Relaxed structures: HfTiIr2Si4

The amount of Zn in strained HfTiIr2Si4 was varied, by putting it in place of one Si atom (site 4 of 4) in cells of 32, 16 and 8 atoms. In each cell the atoms and the lattice normal to the strained plane relaxed.

HfTiIr2Si4 (Pm), under +2% of biaxial strain in the (001) plane (on the ordered crystal's own axes), relaxed in PBEsol:
{"group": "Pm", "cell": {"a": 4.781, "b": 3.942, "c": 6.256, "beta": 91.06}, "sites": [["Hf", "1a", 0.6462, 0, 0.6822], ["Ir", "1b", 0.1009, 0.5, 0.8173], ["Ir", "1b", 0.4, 0.5, 0.3166], ["Si", "1a", 0.161, 0, 0.5366], ["Si", "1a", 0.3311, 0, 0.0544], ["Si", "1b", 0.6249, 0.5, 0.9676], ["Si", "1b", 0.8827, 0.5, 0.4482], ["Ti", "1a", 0.8533, 0, 0.177]]}

Zn substituting for Si (site 4 of 4) in HfTiIr2Si4 (Pm), under +2% of biaxial strain in the (001) plane (on the ordered crystal's own axes), 6.25% Zn, relaxed in PBEsol:
32
Lattice="-7.8845 0 0 0 4.8505 -6.2416 3.9423 -4.7114 -6.296" pbc="T T T"
Ti -3.898 -0.583 -11.44
Ti -0.044 -0.583 -11.44
Si 1.971 -0.467 -9.764
Si -1.971 -0.534 -9.727
Si -3.983 0.865 -9.21
Si 0.041 0.865 -9.21
Hf -3.98 -1.592 -8.267
Hf 0.038 -1.592 -8.267
Hf -3.972 3.175 -8.254
Hf 0.03 3.175 -8.254
Ir -1.971 0.776 -7.623
Ir 1.971 0.572 -7.423
Si 1.971 -1.769 -6.464
Zn -1.971 -1.673 -6.49
Si -1.971 3.098 -6.462
Si -5.913 2.974 -6.438
Si -3.905 1.644 -5.955
Si -0.037 1.644 -5.955
Si -3.829 -3.114 -5.902
Si -0.114 -3.114 -5.902
Ti -3.945 -0.623 -5.131
Ti 0.002 -0.623 -5.131
Ir 1.971 -2.829 -4.294
Ir -5.913 1.903 -4.26
Ir -1.971 1.996 -4.291
Ir -1.971 -2.823 -4.005
Si -5.913 -0.523 -3.489
Si -1.971 -0.457 -3.461
Si -3.96 0.815 -2.879
Si 0.018 0.815 -2.879
Ir -5.913 0.356 -1.171
Ir -1.971 0.448 -1.166

Zn substituting for Si (site 4 of 4) in HfTiIr2Si4 (Pm), under +2% of biaxial strain in the (001) plane (on the ordered crystal's own axes), 12.5% Zn, relaxed in PBEsol:
16
Lattice="3.9423 -4.7813 -0.073 3.9423 4.7813 0.073 3.9423 -0.0078 6.276" pbc="T T T"
Si 4.072 -3.165 0.315
Si 3.812 1.616 0.388
Ti 3.887 -0.677 1.117
Ti 7.94 -0.677 1.117
Ir 5.913 1.875 2.026
Ir 5.913 -2.886 2.239
Si 5.913 -0.561 2.756
Si 5.913 4.16 2.851
Si 3.988 0.759 3.369
Si 7.839 0.759 3.369
Hf 7.922 -1.711 4.248
Hf 7.847 3.07 4.321
Ir 9.856 0.658 4.897
Ir 5.913 0.311 5.061
Si 5.913 -1.901 6.033
Zn 9.856 -1.693 6.101

Zn substituting for Si (site 4 of 4) in HfTiIr2Si4 (Pm), under +2% of biaxial strain in the (001) plane (on the ordered crystal's own axes), 25% Zn, relaxed in PBEsol:
8
Lattice="-3.9423 0 0 0 -4.7812 -0.1096 0 0.0432 6.2858" pbc="T T T"
Si 0 -3.155 0.275
Ti 0 -0.648 1.102
Ir -1.971 -2.886 2.246
Si -1.971 -0.581 2.74
Si 0 -3.999 3.226
Hf 0 -1.673 4.262
Ir -1.971 -4.229 4.761
Zn -1.971 -1.781 6.093
